Relaxed structures: PtAl2

In PtAl2, one Pt atom in 16 was replaced by Li, Cd or In. All runs used one cell of 48 atoms, in which the atoms and the lattice relaxed.

PtAl2 (Fm-3m), relaxed in MS0 (VASP):
{"group": "Fm-3m", "cell": {"a": 5.897}, "sites": [["Al", "8c", 0.25, 0.25, 0.25], ["Pt", "4a", 0, 0, 0]]}

Li substituting for Pt in PtAl2 (Fm-3m), 1 in 16, relaxed in r2SCAN (our DFT code):
{"group": "Im-3m", "cell": {"a": 11.822}, "sites": [["Al", "16f", 0.1283, 0.1283, 0.1283], ["Al", "48k", 0.1239, 0.3749, 0.3749], ["Li", "2a", 0, 0, 0], ["Pt", "6b", 0, 0, 0.5], ["Pt", "24h", 0, 0.2495, 0.2495]]}

Li substituting for Pt in PtAl2 (Fm-3m), 1 in 16, relaxed in PBEsol (our DFT code):
{"group": "Im-3m", "cell": {"a": 11.803}, "sites": [["Al", "16f", 0.1276, 0.1276, 0.1276], ["Al", "48k", 0.1241, 0.3749, 0.3749], ["Li", "2a", 0, 0, 0], ["Pt", "6b", 0, 0, 0.5], ["Pt", "24h", 0, 0.2495, 0.2495]]}

Li substituting for Pt in PtAl2 (Fm-3m), 1 in 16, relaxed in MS0 (VASP):
{"group": "Im-3m", "cell": {"a": 11.802}, "sites": [["Al", "16f", 0.1273, 0.1273, 0.1273], ["Al", "48k", 0.1241, 0.3749, 0.3749], ["Li", "2a", 0, 0, 0], ["Pt", "6b", 0, 0, 0.5], ["Pt", "24h", 0, 0.2496, 0.2496]]}

Li substituting for Pt in PtAl2 (Fm-3m), 1 in 16, relaxed in r2SCAN+SOC (our DFT code):
{"group": "Im-3m", "cell": {"a": 11.808}, "sites": [["Al", "16f", 0.1288, 0.1288, 0.1288], ["Al", "48k", 0.1239, 0.3749, 0.3749], ["Li", "2a", 0, 0, 0], ["Pt", "6b", 0, 0, 0.5], ["Pt", "24h", 0, 0.2495, 0.2495]]}

Li substituting for Pt in PtAl2 (Fm-3m), 1 in 16, relaxed in HSE06 (our DFT code):
{"group": "Im-3m", "cell": {"a": 11.823}, "sites": [["Al", "16f", 0.1287, 0.1287, 0.1287], ["Al", "48k", 0.1238, 0.3749, 0.3749], ["Li", "2a", 0, 0, 0], ["Pt", "6b", 0, 0, 0.5], ["Pt", "24h", 0, 0.2494, 0.2494]]}

Cd substituting for Pt in PtAl2 (Fm-3m), 1 in 16, relaxed in r2SCAN (our DFT code):
{"group": "Im-3m", "cell": {"a": 11.854}, "sites": [["Al", "16f", 0.1327, 0.1327, 0.1327], ["Al", "48k", 0.1239, 0.3753, 0.3753], ["Cd", "2a", 0, 0, 0], ["Pt", "6b", 0, 0, 0.5], ["Pt", "24h", 0, 0.2505, 0.2505]]}

Cd substituting for Pt in PtAl2 (Fm-3m), 1 in 16, relaxed in PBEsol (our DFT code):
{"group": "Im-3m", "cell": {"a": 11.836}, "sites": [["Al", "16f", 0.1324, 0.1324, 0.1324], ["Al", "48k", 0.124, 0.3753, 0.3753], ["Cd", "2a", 0, 0, 0], ["Pt", "6b", 0, 0, 0.5], ["Pt", "24h", 0, 0.2505, 0.2505]]}

Cd substituting for Pt in PtAl2 (Fm-3m), 1 in 16, relaxed in MS0 (VASP):
{"group": "Im-3m", "cell": {"a": 11.837}, "sites": [["Al", "16f", 0.1323, 0.1323, 0.1323], ["Al", "48k", 0.124, 0.3753, 0.3753], ["Cd", "2a", 0, 0, 0], ["Pt", "6b", 0, 0, 0.5], ["Pt", "24h", 0, 0.2505, 0.2505]]}

Cd substituting for Pt in PtAl2 (Fm-3m), 1 in 16, relaxed in r2SCAN+SOC (our DFT code):
{"group": "Im-3m", "cell": {"a": 11.839}, "sites": [["Al", "16f", 0.1328, 0.1328, 0.1328], ["Al", "48k", 0.1239, 0.3753, 0.3753], ["Cd", "2a", 0, 0, 0], ["Pt", "6b", 0, 0, 0.5], ["Pt", "24h", 0, 0.2505, 0.2505]]}

Cd substituting for Pt in PtAl2 (Fm-3m), 1 in 16, relaxed in HSE06 (our DFT code):
{"group": "Im-3m", "cell": {"a": 11.859}, "sites": [["Al", "16f", 0.1334, 0.1334, 0.1334], ["Al", "48k", 0.1237, 0.3753, 0.3753], ["Cd", "2a", 0, 0, 0], ["Pt", "6b", 0, 0, 0.5], ["Pt", "24h", 0, 0.2504, 0.2504]]}

In substituting for Pt in PtAl2 (Fm-3m), 1 in 16, relaxed in r2SCAN (our DFT code):
{"group": "Im-3m", "cell": {"a": 11.867}, "sites": [["Al", "16f", 0.1343, 0.1343, 0.1343], ["Al", "48k", 0.1238, 0.3755, 0.3755], ["In", "2a", 0, 0, 0], ["Pt", "6b", 0, 0, 0.5], ["Pt", "24h", 0, 0.2509, 0.2509]]}

In substituting for Pt in PtAl2 (Fm-3m), 1 in 16, relaxed in PBEsol (our DFT code):
{"group": "Im-3m", "cell": {"a": 11.85}, "sites": [["Al", "16f", 0.134, 0.134, 0.134], ["Al", "48k", 0.1238, 0.3755, 0.3755], ["In", "2a", 0, 0, 0], ["Pt", "6b", 0, 0, 0.5], ["Pt", "24h", 0, 0.251, 0.251]]}

In substituting for Pt in PtAl2 (Fm-3m), 1 in 16, relaxed in MS0 (VASP):
{"group": "Im-3m", "cell": {"a": 11.851}, "sites": [["Al", "16f", 0.1341, 0.1341, 0.1341], ["Al", "48k", 0.1238, 0.3755, 0.3755], ["In", "2a", 0, 0, 0], ["Pt", "6b", 0, 0, 0.5], ["Pt", "24h", 0, 0.251, 0.251]]}

In substituting for Pt in PtAl2 (Fm-3m), 1 in 16, relaxed in r2SCAN+SOC (our DFT code):
{"group": "Im-3m", "cell": {"a": 11.851}, "sites": [["Al", "16f", 0.1344, 0.1344, 0.1344], ["Al", "48k", 0.1238, 0.3754, 0.3754], ["In", "2a", 0, 0, 0], ["Pt", "6b", 0, 0, 0.5], ["Pt", "24h", 0, 0.2509, 0.2509]]}

In substituting for Pt in PtAl2 (Fm-3m), 1 in 16, relaxed in HSE06 (our DFT code):
{"group": "Im-3m", "cell": {"a": 11.869}, "sites": [["Al", "16f", 0.1347, 0.1347, 0.1347], ["Al", "48k", 0.1237, 0.3755, 0.3755], ["In", "2a", 0, 0, 0], ["Pt", "6b", 0, 0, 0.5], ["Pt", "24h", 0, 0.2509, 0.2509]]}
